VPd (P2/m)

VPd was modelled from NbRh (P2/m) by replacing Nb by V, then replacing Rh by Pd.

Method
The geometry is from r2SCAN (our DFT code, 500 eV cutoff) under symmetry constraints. Values from the hybrid HSE06 (our DFT code) and PBEsol (our DFT code) follow a separate relaxation.

Computing times, on virtual CPUs of a shared AMD EPYC server
Method | k-points | One run
r2SCAN (our DFT code) | 8×13×5 | 63 s on 1 CPU
PBEsol (our DFT code) | 8×13×5 | 44 s on 1 CPU
r2SCAN+rVV10 (our DFT code) | 8×13×5 | 36 s on 1 CPU
HSE06 (our DFT code) | 7×11×4 | 55 s on 4 CPUs
RPA@r2SCAN (VASP) | n/a | not given
One run is the wall time to compute the 6-atom cell from scratch, at fixed geometry with those k-points, plus any analysis of its bands, orbitals and charges, which differs between methods. The RPA's time for a cell covers about twenty starts of its program, on the primitive cell and several k-meshes, which count as one run.

To within 0.02 Å, the relaxed crystal has the higher symmetry P4/mmm. In a test of crystals so near a higher symmetry, about one in twenty had stopped over 1 meV per atom short of its minimum. HSE06 tends to make a metal's bands too wide and its moments too large, so a GGA is often nearer to measurement. The density of states is a broadened average over interpolated bands, and can be 20% or more from the value at the Fermi level itself.

Structure
The crystal is monoclinic (P2/m). Its 6-atom cell in extended XYZ format, in Å:
6
Lattice="4.7166 0 0.3126 0 2.6647 0 -0.2221 0 6.6073" pbc="T T T"
V 0 0 0
V 1.424 0 4.509
V 3.07 0 2.411
Pd 2.358 1.332 0.156
Pd 0.712 1.332 2.255
Pd 3.782 1.332 4.665

Properties
Property | Method and value
Formation energy (eV/atom) | r2SCAN gives −0.192, HSE06 gives −0.229, PBEsol gives −0.222
Volume per atom (Å³) | r2SCAN gives 13.87, HSE06 gives 13.73, PBEsol gives 13.61
Bulk modulus (GPa) | HSE06 gives 221, PBEsol gives 223
Density of states within 0.4 eV of E_F (states/eV per atom) | r2SCAN gives 0.94, HSE06 gives 0.66, PBEsol gives 0.99
Shear modulus (GPa) | HSE06 gives 97, PBEsol gives 108
Debye temperature from elasticity (K) | HSE06 gives 443, PBEsol gives 467

It has no band gap in r2SCAN, and the states at the Fermi level are mainly V d. It has none in HSE06 either. The machine-learned potential SevenNet-l3i5 disagrees on the shear modulus, giving 49 GPa.

Stability
At 0 K, r2SCAN finds no imaginary vibration at the zone centre. The RPA's numerical error is about 5 meV per atom in a crystal with a clear gap and 15 in one without, or at times three times that, so it doesn't resolve smaller differences. In RPA@r2SCAN (VASP), at the r2SCAN geometry, this crystal's formation energy from the elements is −0.246 eV/atom.